Relaxed structures: Ba2H3I

One point defect at a time was put into Ba2H3I: I vacancy; Ba vacancy; F interstitial. The perfect cell has 24 atoms. Its lattice was held, and the atoms relaxed.

Ba2H3I (P-3m1), relaxed in r2SCAN (VASP):
{"group": "P-3m1", "cell": {"a": 4.507, "c": 8.087}, "sites": [["Ba", "2d", "1/3", "2/3", 0.8158], ["H", "1a", 0, 0, 0], ["H", "2d", "1/3", "2/3", 0.1438], ["I", "1b", 0, 0, 0.5]]}

Ba2H3I (P-3m1), relaxed in PBEsol (Quantum ESPRESSO):
{"group": "P-3m1", "cell": {"a": 4.44, "c": 7.936}, "sites": [["Ba", "2d", "1/3", "2/3", 0.1857], ["H", "1a", 0, 0, 0], ["H", "2d", "1/3", "2/3", 0.8562], ["I", "1b", 0, 0, 0.5]]}

Ba2H3I (P-3m1), relaxed in optB88-vdW (SIESTA):
{"group": "P-3m1", "cell": {"a": 4.5, "c": 8.007}, "sites": [["Ba", "2d", "1/3", "2/3", 0.814], ["H", "1a", 0, 0, 0], ["H", "2d", "1/3", "2/3", 0.1487], ["I", "1b", 0, 0, 0.5]]}

A neutral I vacancy in Ba2H3I (P-3m1), 24-atom cell, spin-polarized, relaxed in r2SCAN (VASP):
{"group": "P-3m1", "cell": {"a": 9.015, "c": 8.087}, "sites": [["Ba", "2d", "1/3", "2/3", 0.1816], ["Ba", "6i", 0.1658, 0.3316, 0.8141], ["H", "1a", 0, 0, 0], ["H", "2d", "1/3", "2/3", 0.8533], ["H", "3e", 0, 0.5, 0], ["H", "6i", 0.1665, 0.333, 0.1432], ["I", "3f", 0, 0.5, 0.5]]}

A neutral I vacancy in Ba2H3I (P-3m1), 24-atom cell, spin-polarized, relaxed in PBEsol (Quantum ESPRESSO):
{"group": "P-3m1", "cell": {"a": 8.881, "c": 7.936}, "sites": [["Ba", "2d", "1/3", "2/3", 0.1832], ["Ba", "6i", 0.1659, 0.3317, 0.8128], ["H", "1a", 0, 0, 0], ["H", "2d", "1/3", "2/3", 0.853], ["H", "3e", 0, 0.5, 0], ["H", "6i", 0.1666, 0.3332, 0.1425], ["I", "3f", 0, 0.5, 0.5]]}

A neutral I vacancy in Ba2H3I (P-3m1), 24-atom cell, spin-polarized, relaxed in optB88-vdW (SIESTA) (doubtful):
{"group": "P-3m1", "cell": {"a": 8.999, "c": 8.007}, "sites": [["Ba", "2d", "1/3", "2/3", 0.1803], ["Ba", "6i", 0.1651, 0.3302, 0.8115], ["H", "1a", 0, 0, 0], ["H", "2d", "1/3", "2/3", 0.8448], ["H", "3e", 0, 0.5, 0], ["H", "6i", 0.166, 0.332, 0.1499], ["I", "3f", 0, 0.5, 0.5]]}

A neutral Ba vacancy in Ba2H3I (P-3m1), 24-atom cell, relaxed in r2SCAN (VASP):
23
Lattice="0 0 -8.0867 4.5075 -7.8072 0 -4.5075 -7.8072 0" pbc="T T T"
H 2.114 -3.747 -8.044
H 0.056 -0.182 -8.044
H -0.486 -8.077 -7.451
H -0.088 -9.01 -7.389
H -1.096 -7.265 -7.389
H 1.739 -6.792 -7.116
H -0.069 -2.631 -6.9
Ba -2.47 -9.222 -6.476
Ba 2.361 -9.113 -6.471
Ba 0.04 -5.093 -6.471
I 2.234 -11.711 -4.009
I -0.054 -7.827 -3.997
I 4.49 -7.805 -3.98
I 2.237 -3.903 -3.98
Ba -0.015 -10.534 -1.497
Ba -2.378 -6.44 -1.497
Ba -0.032 -2.61 -1.467
H -0.005 -13.004 -1.444
Ba 2.357 -6.435 -1.439
H -2.171 -9.05 -1.035
H 2.127 -9.05 -1.034
H -0.023 -5.327 -1.034
H -2.203 -3.863 -0.018

A neutral Ba vacancy in Ba2H3I (P-3m1), 24-atom cell, relaxed in PBEsol (Quantum ESPRESSO):
23
Lattice="0 0 -7.9363 4.4403 -7.6908 0 -4.4403 -7.6908 0" pbc="T T T"
H 2.07 -3.698 -7.897
H 0.043 -0.187 -7.897
H -0.071 -8.898 -7.255
H -0.459 -7.945 -7.328
H -1.09 -7.132 -7.255
H 1.683 -6.708 -6.984
H -0.06 -2.587 -6.792
Ba -2.422 -9.078 -6.337
Ba 2.326 -8.992 -6.337
Ba 0.027 -5.009 -6.337
I 2.19 -11.542 -3.924
I -0.049 -7.708 -3.925
I 4.422 -7.677 -3.903
I 2.214 -3.851 -3.903
Ba -0.014 -10.369 -1.473
Ba -2.336 -6.347 -1.473
Ba -0.029 -2.569 -1.455
H -0.006 -12.81 -1.426
Ba 2.312 -6.345 -1.422
H -2.141 -8.916 -0.993
H 2.104 -8.922 -1.01
H -0.024 -5.236 -1.01
H -2.153 -3.795 -0.018

A neutral Ba vacancy in Ba2H3I (P-3m1), 24-atom cell, relaxed in HSE06 (VASP):
23
Lattice="0 0 -8.0902 4.4987 -7.7919 0 -4.4987 -7.7919 0" pbc="T T T"
H 2.101 -3.735 -8.052
H 0.056 -0.192 -8.052
H -0.094 -9 -7.386
H -0.491 -8.064 -7.448
H -1.103 -7.252 -7.386
H 1.73 -6.782 -7.132
H -0.071 -2.627 -6.905
Ba -2.467 -9.205 -6.484
Ba 2.36 -9.091 -6.477
Ba 0.045 -5.081 -6.477
I 2.24 -11.682 -4.008
I -0.055 -7.812 -4.007
I 4.484 -7.799 -3.976
I 2.226 -3.889 -3.976
Ba -0.012 -10.511 -1.5
Ba -2.37 -6.426 -1.5
Ba -0.031 -2.604 -1.462
H -0.003 -12.977 -1.448
Ba 2.354 -6.421 -1.44
H -2.157 -9.026 -1.025
H 2.12 -9.029 -1.026
H -0.021 -5.32 -1.026
H -2.193 -3.852 -0.028

A neutral Ba vacancy in Ba2H3I (P-3m1), 24-atom cell, relaxed in optB88-vdW (SIESTA):
23
Lattice="0 0 -8.0069 4.4997 -7.7937 0 -4.4997 -7.7937 0" pbc="T T T"
H 2.25 -11.679 -7.979
H 2.151 -3.75 -7.939
H 0.068 -0.142 -7.939
H -0.47 -8.054 -7.383
H -0.07 -9.011 -7.312
H -1.099 -7.228 -7.312
H 1.791 -6.748 -6.988
H -0.072 -2.628 -6.817
Ba -2.465 -9.205 -6.4
Ba 2.349 -9.102 -6.391
Ba 0.031 -5.088 -6.391
I -0.019 -15.55 -3.964
I -2.237 -11.709 -3.964
I 2.19 -11.714 -3.995
I -0.058 -7.816 -3.935
Ba -0.021 -10.526 -1.473
Ba -2.386 -6.429 -1.473
Ba -0.032 -2.605 -1.503
H -0.02 -12.99 -1.442
Ba 2.344 -6.429 -1.421
H -2.186 -9.045 -1.075
H 2.135 -9.044 -1.06
H -0.025 -5.303 -1.06

A neutral F interstitial in Ba2H3I (P-3m1), 24-atom cell, spin-polarized, relaxed in r2SCAN (VASP):
{"group": "P3m1", "cell": {"a": 9.015, "c": 8.087}, "sites": [["Ba", "1a", 0, 0, 0.2189], ["Ba", "1b", "1/3", "2/3", 0.8469], ["Ba", "3d", 0.0008, 0.5004, 0.2062], ["Ba", "3d", 0.3315, 0.1657, 0.839], ["F", "1a", 0, 0, 0.895], ["H", "1a", 0, 0, 0.5784], ["H", "1b", "1/3", "2/3", 0.1743], ["H", "1c", "2/3", "1/3", 0.0207], ["H", "3d", 0.1722, 0.3444, 0.029], ["H", "3d", 0.3309, 0.1654, 0.1666], ["H", "3d", 0.5011, 0.0021, 0.878], ["I", "1c", "2/3", "1/3", 0.523], ["I", "3d", 0.1735, 0.347, 0.5241]]}

A neutral F interstitial in Ba2H3I (P-3m1), 24-atom cell, spin-polarized, relaxed in PBEsol (Quantum ESPRESSO):
{"group": "P3m1", "cell": {"a": 8.881, "c": 7.936}, "sites": [["Ba", "1a", 0, 0, 0.8462], ["Ba", "1c", "2/3", "1/3", 0.2247], ["Ba", "3d", 0.1664, 0.3328, 0.2074], ["Ba", "3d", 0.5011, 0.0022, 0.8363], ["F", "1c", "2/3", "1/3", 0.8979], ["H", "1a", 0, 0, 0.1765], ["H", "1b", "1/3", "2/3", 0.0182], ["H", "1c", "2/3", "1/3", 0.5761], ["H", "3d", 0.1679, 0.3357, 0.8773], ["H", "3d", 0.319, 0.1595, 0.0309], ["H", "3d", 0.5013, 0.0026, 0.1652], ["I", "1b", "1/3", "2/3", 0.5224], ["I", "3d", 0.3177, 0.1589, 0.5242]]}

A neutral F interstitial in Ba2H3I (P-3m1), 24-atom cell, spin-polarized, relaxed in HSE06 (VASP):
{"group": "P3m1", "cell": {"a": 8.997, "c": 8.09}, "sites": [["Ba", "1a", 0, 0, 0.2183], ["Ba", "1b", "1/3", "2/3", 0.8474], ["Ba", "3d", 0.0013, 0.5006, 0.2063], ["Ba", "3d", 0.3324, 0.1662, 0.8397], ["F", "1a", 0, 0, 0.8938], ["H", "1a", 0, 0, 0.5741], ["H", "1b", "1/3", "2/3", 0.1738], ["H", "1c", "2/3", "1/3", 0.0198], ["H", "3d", 0.1727, 0.3454, 0.0304], ["H", "3d", 0.3311, 0.1656, 0.1655], ["H", "3d", 0.501, 0.002, 0.879], ["I", "1c", "2/3", "1/3", 0.5232], ["I", "3d", 0.1734, 0.3468, 0.5244]]}

A neutral F interstitial in Ba2H3I (P-3m1), 24-atom cell, spin-polarized, relaxed in optB88-vdW (SIESTA):
{"group": "P3m1", "cell": {"a": 8.999, "c": 8.007}, "sites": [["Ba", "1a", 0, 0, 0.2288], ["Ba", "1b", "1/3", "2/3", 0.8467], ["Ba", "3d", 0.3285, 0.1643, 0.8343], ["Ba", "3d", 0.5002, 0.0003, 0.206], ["F", "1a", 0, 0, 0.9039], ["H", "1a", 0, 0, 0.5877], ["H", "1b", "1/3", "2/3", 0.1795], ["H", "1c", "2/3", "1/3", 0.0216], ["H", "3d", 0.1738, 0.3476, 0.0275], ["H", "3d", 0.3297, 0.1648, 0.1694], ["H", "3d", 0.5019, 0.0038, 0.8718], ["I", "1c", "2/3", "1/3", 0.5215], ["I", "3d", 0.1771, 0.3541, 0.5231]]}
